Relaxed structures: Pt2Al3

In Pt2Al3, every Pt atom was replaced by Ni or Pd. Each began in the structure of Pt2Al3, and the atoms and the lattice relaxed within its symmetry.

Ni2Al3 (P-3m1), relaxed in PBE (VASP):
{"group": "P-3m1", "cell": {"a": 4.042, "c": 4.906}, "sites": [["Al", "1a", 0, 0, 0], ["Al", "2d", "1/3", "2/3", 0.6477], ["Ni", "2d", "1/3", "2/3", 0.1466]]}

Pd2Al3 (P-3m1), relaxed in PBE (VASP):
{"group": "P-3m1", "cell": {"a": 4.249, "c": 5.199}, "sites": [["Al", "1a", 0, 0, 0], ["Al", "2d", "1/3", "2/3", 0.6452], ["Pd", "2d", "1/3", "2/3", 0.1572]]}

Pd2Al3 (P-3m1), relaxed in PW91 (SIESTA):
{"group": "P-3m1", "cell": {"a": 4.268, "c": 5.224}, "sites": [["Al", "1a", 0, 0, 0], ["Al", "2d", "1/3", "2/3", 0.6451], ["Pd", "2d", "1/3", "2/3", 0.157]]}

Ni2Al3 (P-3m1), held on the lattice of Pt2Al3, relaxed in PBE (VASP):
{"group": "P-3m1", "cell": {"a": 4.241, "c": 5.228}, "sites": [["Al", "1a", 0, 0, 0], ["Al", "2d", "1/3", "2/3", 0.6525], ["Ni", "2d", "1/3", "2/3", 0.1442]]}

Ni2Al3 (P-3m1), held on the lattice of Pt2Al3, relaxed in PW91 (SIESTA):
{"group": "P-3m1", "cell": {"a": 4.258, "c": 5.245}, "sites": [["Al", "1a", 0, 0, 0], ["Al", "2d", "1/3", "2/3", 0.6529], ["Ni", "2d", "1/3", "2/3", 0.1436]]}
